Relaxed structures: GeBiSbTe4

A uniaxial stress strained a sheet of GeBiSbTe4 along a shortest lattice vector. Positive strain is tensile. The atoms and the rest of the lattice relaxed, so that the only stress is the imposed one.

A sheet of GeBiSbTe4, relaxed in PBEsol (VASP):
14
Lattice="0 -7.3281 0 4.2274 0 0 0 0 24.1473" pbc="T T F"
Te 2.114 -3.654 6.563
Te 0 -0.004 6.578
Ge 0 -4.88 7.955
Ge 2.114 -1.228 7.957
Te 2.114 -6.089 10.009
Te 0 -2.462 10.008
Sb 2.114 -3.682 11.706
Bi 0 -7.321 11.857
Te 0 -4.816 13.793
Te 2.114 -1.286 13.862
Bi 2.114 -6.114 15.808
Sb 0 -2.431 15.926
Te 2.114 -3.623 17.611
Te 0 -0.043 17.609

A sheet of GeBiSbTe4, -1.5% uniaxial strain along a shortest lattice vector, relaxed in PBEsol (VASP):
14
Lattice="0 -7.3598 0 4.1639 0 0 0 0 24.1473" pbc="T T F"
Te 2.082 -3.615 6.539
Te 0 -7.308 6.555
Ge 0 -4.85 7.941
Ge 2.082 -1.185 7.94
Te 2.082 -6.094 9.996
Te 0 -2.453 9.997
Sb 2.082 -3.694 11.706
Bi 0 -7.348 11.853
Te 0 -4.858 13.802
Te 2.082 -1.312 13.867
Bi 2.082 -6.19 15.826
Sb 0 -2.488 15.944
Te 2.082 -3.699 17.638
Te 0 -0.104 17.637

A sheet of GeBiSbTe4, +1.5% uniaxial strain along a shortest lattice vector, relaxed in PBEsol (VASP):
14
Lattice="0 -7.3019 0 4.2907 0 0 0 0 24.1473" pbc="T T F"
Te 2.145 -3.679 6.591
Te 0 -0.042 6.604
Ge 0 -4.891 7.973
Ge 2.145 -1.252 7.975
Te 2.145 -6.088 10.022
Te 0 -2.475 10.022
Sb 2.145 -3.676 11.708
Bi 0 -0.002 11.858
Te 0 -4.786 13.784
Te 2.145 -1.267 13.853
Bi 2.145 -6.059 15.789
Sb 0 -2.389 15.906
Te 0 -7.296 17.578
Te 2.145 -3.56 17.58

A sheet of GeBiSbTe4, +3% uniaxial strain along a shortest lattice vector, relaxed in PBEsol (VASP):
14
Lattice="0 -7.2712 0 4.3541 0 0 0 0 24.1473" pbc="T T F"
Te 2.177 -3.711 6.614
Te 0 -0.09 6.628
Ge 0 -4.913 7.987
Ge 2.177 -1.289 7.99
Te 2.177 -6.084 10.037
Te 0 -2.485 10.035
Sb 2.177 -3.666 11.709
Bi 0 -0.009 11.86
Te 0 -4.747 13.775
Te 2.177 -1.243 13.846
Bi 2.177 -5.991 15.771
Sb 0 -2.337 15.888
Te 0 -7.208 17.55
Te 2.177 -3.489 17.552

A sheet of GeBiSbTe4, +3% uniaxial strain along a shortest lattice vector, other dimensions held, relaxed in PBEsol (VASP):
14
Lattice="0 -7.3276 0 4.3541 0 0 0 0 24.1473" pbc="T T F"
Te 2.177 -3.715 6.633
Te 0 -0.069 6.648
Ge 0 -4.93 7.999
Ge 2.177 -1.279 8.004
Te 2.177 -6.118 10.044
Te 0 -2.499 10.045
Sb 2.177 -3.693 11.715
Bi 0 -0.006 11.856
Te 0 -4.797 13.771
Te 2.177 -1.258 13.837
Bi 2.177 -6.058 15.763
Sb 0 -2.375 15.868
Te 0 -7.295 17.531
Te 2.177 -3.537 17.528
